Crystal record: ZrNiP (P-62m)

ZrNiP was built from ZrCoP (P-62m; itself made from HfRuAs by substitution) by replacing Co by Ni.

How was it computed?
The geometry is from PBE (GPAW, 650 eV cutoff) under symmetry constraints. Values from the machine-learned potential SevenNet-l3i5 follow a separate relaxation.

Computing times, on virtual CPUs of a shared server
Method | k-points | One run
PBE (GPAW) | 6×6×8 | 16 min on 4 CPUs
SevenNet-l3i5 | n/a | under 1 s on 1 CPU
One run is the wall time to compute the 9-atom cell from scratch, at fixed geometry with those k-points, plus any analysis of its bands, orbitals and charges, which differs between methods.

The density of states is a broadened average over interpolated bands, and can be 20% or more from the value at the Fermi level itself. The properties listed below are for a state with no moment on Ni. The formation energy's elemental references include orthorhombic P.

Where are the atoms?
{"space_group": "P-62m (No. 189)", "abc_angstrom": [6.303, 6.303, 3.76], "angles": [90, 90, 120], "sites": [["P", "2c", 0.3333, 0.6667, 0], ["P", "1b", 0, 0, 0.5], ["Ni", "3f", 0, 0.2525, 0], ["Zr", "3g", 0, 0.5913, 0.5]]}

What does the calculation predict?
Property | Method and value
Formation energy (eV/atom) | PBE gives −1.083, SevenNet-l3i5 gives −1.099
Volume per atom (Å³) | PBE gives 14.38, SevenNet-l3i5 gives 14.47
Bulk modulus (GPa) | SevenNet-l3i5 gives 176
Density of states at E_F (states/eV per atom) | PBE gives 0.74

It has no band gap in PBE, and the states at the Fermi level are mainly Ni d and Zr d.

What is known of its stability?
At 0 K, SevenNet-l3i5 finds no imaginary vibration in a supercell of 72 atoms.